Relaxed structures: Sc2In2AlN5

Films of Sc2In2AlN5 with (100) faces were cut to different thicknesses. Each has the bulk's composition, and bare surfaces. Indices refer to the conventional cell of the ordered crystal (C2/m). The in-plane lattice was held at the bulk's, and all atoms relaxed.

The (100) surface of Sc2In2AlN5 (C2/m), 4.6 Å film, relaxed in r2SCAN (VASP):
10
Lattice="7.7733 0 0 0 3.1841 0 0 0 16.7098" pbc="T T F"
In 4.162 1.592 6.564
N 0.019 1.592 6.947
Sc 1.25 0 7.384
N 5.273 0 7.555
N 2.639 1.592 8.355
Al 6.526 1.592 8.355
N 0.005 0 9.155
Sc 4.028 0 9.326
N 5.258 1.592 9.763
In 1.116 1.592 10.146

The (100) surface of Sc2In2AlN5 (C2/m), 4.6 Å film, relaxed in PBEsol (VASP):
10
Lattice="7.7394 0 0 0 3.1722 0 0 0 16.7098" pbc="T T F"
In 4.133 1.586 6.566
N 0.039 1.586 6.952
Sc 1.256 0 7.396
N 5.249 0 7.557
N 2.627 1.586 8.355
Al 6.497 1.586 8.355
N 0.006 0 9.153
Sc 3.999 0 9.314
N 5.216 1.586 9.758
In 1.122 1.586 10.144

The (100) surface of Sc2In2AlN5 (C2/m), 9.1 Å film, relaxed in r2SCAN (VASP):
20
Lattice="7.7733 0 0 0 3.1841 0 0 0 21.2831" pbc="T T F"
In 4.359 1.592 6.55
N 0.149 1.592 6.807
Sc 1.301 0 7.351
N 5.458 0 7.663
N 2.772 1.592 8.218
Al 6.697 1.592 8.226
N 0.008 0 9.202
Sc 3.998 0 9.252
In 1.376 1.592 10.19
N 5.233 1.592 10.159
N 2.683 0 11.124
In 6.541 0 11.093
Sc 3.918 1.592 12.031
N 0.135 1.592 12.081
Al 1.22 0 13.057
N 5.145 0 13.065
N 2.459 1.592 13.62
Sc 6.616 1.592 13.932
N 7.768 0 14.477
In 3.557 0 14.733

The (100) surface of Sc2In2AlN5 (C2/m), 9.1 Å film, relaxed in PBEsol (VASP):
20
Lattice="7.7394 0 0 0 3.1722 0 0 0 21.2831" pbc="T T F"
In 4.322 1.586 6.558
N 0.151 1.586 6.832
Sc 1.299 0 7.38
N 5.42 0 7.674
N 2.748 1.586 8.239
Al 6.646 1.586 8.25
N 0.009 0 9.208
Sc 3.971 0 9.256
N 5.207 1.586 10.137
In 1.374 1.586 10.193
N 2.675 0 11.146
In 6.508 0 11.09
Sc 3.911 1.586 12.027
N 0.134 1.586 12.075
Al 1.236 0 13.033
N 5.134 0 13.044
N 2.462 1.586 13.609
Sc 6.583 1.586 13.903
N 7.731 0 14.451
In 3.56 0 14.725

The (100) surface of Sc2In2AlN5 (C2/m), 13.7 Å film, relaxed in r2SCAN (VASP):
30
Lattice="7.7733 0 0 0 3.1841 0 0 0 25.8564" pbc="T T F"
In 4.358 1.592 6.53
N 0.168 1.592 6.814
Sc 1.324 0 7.352
N 5.457 0 7.636
N 2.776 1.592 8.228
Al 6.687 1.592 8.212
N 0.019 0 9.198
Sc 4.024 0 9.245
N 5.243 1.592 10.123
In 1.399 1.592 10.17
In 6.56 0 11.054
N 2.676 0 11.18
Sc 3.934 1.592 12.038
N 0.233 1.592 12.111
Al 1.391 0 12.928
N 5.278 0 12.928
N 2.549 1.592 13.745
Sc 6.622 1.592 13.819
N 0.107 0 14.677
In 3.995 0 14.802
In 1.383 1.592 15.687
N 5.313 1.592 15.734
Sc 6.532 0 16.611
N 2.763 0 16.659
N 0.007 1.592 17.628
Al 3.869 1.592 17.645
N 5.098 0 18.22
Sc 1.458 0 18.504
N 2.614 1.592 19.043
In 6.198 1.592 19.327

The (100) surface of Sc2In2AlN5 (C2/m), 13.7 Å film, relaxed in PBEsol (VASP):
30
Lattice="7.7394 0 0 0 3.1722 0 0 0 25.8564" pbc="T T F"
In 4.318 1.586 6.549
N 0.172 1.586 6.841
Sc 1.319 0 7.388
N 5.42 0 7.658
Al 6.64 1.586 8.237
N 2.752 1.586 8.255
N 0.016 0 9.21
Sc 3.993 0 9.26
N 5.21 1.586 10.124
In 1.395 1.586 10.182
In 6.527 0 11.061
N 2.677 0 11.193
Sc 3.92 1.586 12.04
N 0.231 1.586 12.116
Al 1.385 0 12.928
N 5.255 0 12.928
N 2.539 1.586 13.741
Sc 6.589 1.586 13.816
N 0.093 0 14.664
In 3.983 0 14.795
In 1.375 1.586 15.674
N 5.299 1.586 15.732
N 2.755 0 16.646
Sc 6.517 0 16.596
N 0.019 1.586 17.602
Al 3.869 1.586 17.619
N 5.09 0 18.198
Sc 1.451 0 18.469
N 2.598 1.586 19.015
In 6.192 1.586 19.307

The (100) surface of Sc2In2AlN5 (C2/m), 18.3 Å film, relaxed in r2SCAN (VASP):
40
Lattice="7.7733 0 0 0 3.1841 0 0 0 30.4297" pbc="T T F"
In 4.368 1.592 6.519
N 0.183 1.592 6.789
Sc 1.338 0 7.335
N 5.471 0 7.627
N 2.785 1.592 8.215
Al 6.704 1.592 8.188
N 0.026 0 9.178
Sc 4.036 0 9.237
N 5.241 1.592 10.125
In 1.406 1.592 10.157
In 6.567 0 11.043
N 2.676 0 11.172
Sc 3.939 1.592 12.029
N 0.233 1.592 12.094
Al 1.387 0 12.91
N 5.279 0 12.924
N 2.557 1.592 13.741
Sc 6.632 1.592 13.811
N 0.107 0 14.646
In 4.017 0 14.785
In 1.404 1.592 15.645
N 5.314 1.592 15.784
Sc 6.562 0 16.618
N 2.864 0 16.689
N 0.142 1.592 17.505
Al 4.034 1.592 17.52
N 5.189 0 18.336
Sc 1.482 0 18.4
N 2.745 1.592 19.258
In 6.627 1.592 19.387
N 0.18 0 20.304
In 4.015 0 20.273
Sc 1.385 1.592 21.193
N 5.396 1.592 21.251
N 2.636 0 22.215
Al 6.49 0 22.241
N 7.723 1.592 22.803
Sc 4.084 1.592 23.095
N 5.238 0 23.641
In 1.053 0 23.911

The (100) surface of Sc2In2AlN5 (C2/m), 18.3 Å film, relaxed in PBEsol (VASP):
40
Lattice="7.7394 0 0 0 3.1722 0 0 0 30.4297" pbc="T T F"
In 4.324 1.586 6.544
N 0.17 1.586 6.839
Sc 1.322 0 7.387
N 5.421 0 7.658
Al 6.64 1.586 8.237
N 2.75 1.586 8.252
N 0.017 0 9.208
Sc 3.997 0 9.259
N 5.211 1.586 10.126
In 1.397 1.586 10.181
In 6.53 0 11.062
N 2.676 0 11.194
Sc 3.924 1.586 12.039
N 0.231 1.586 12.113
Al 1.38 0 12.92
N 5.256 0 12.929
N 2.546 1.586 13.746
Sc 6.597 1.586 13.821
N 0.091 0 14.652
In 4.002 0 14.785
In 1.395 1.586 15.645
N 5.307 1.586 15.778
Sc 6.541 0 16.609
N 2.851 0 16.684
N 0.142 1.586 17.5
Al 4.017 1.586 17.51
N 5.167 0 18.317
Sc 1.474 0 18.391
N 2.721 1.586 19.235
In 6.607 1.586 19.368
In 4 0 20.248
N 0.187 0 20.304
Sc 1.4 1.586 21.17
N 5.38 1.586 21.222
N 2.647 0 22.178
Al 6.497 0 22.192
N 7.716 1.586 22.772
Sc 4.076 1.586 23.042
N 5.228 0 23.591
In 1.074 0 23.885
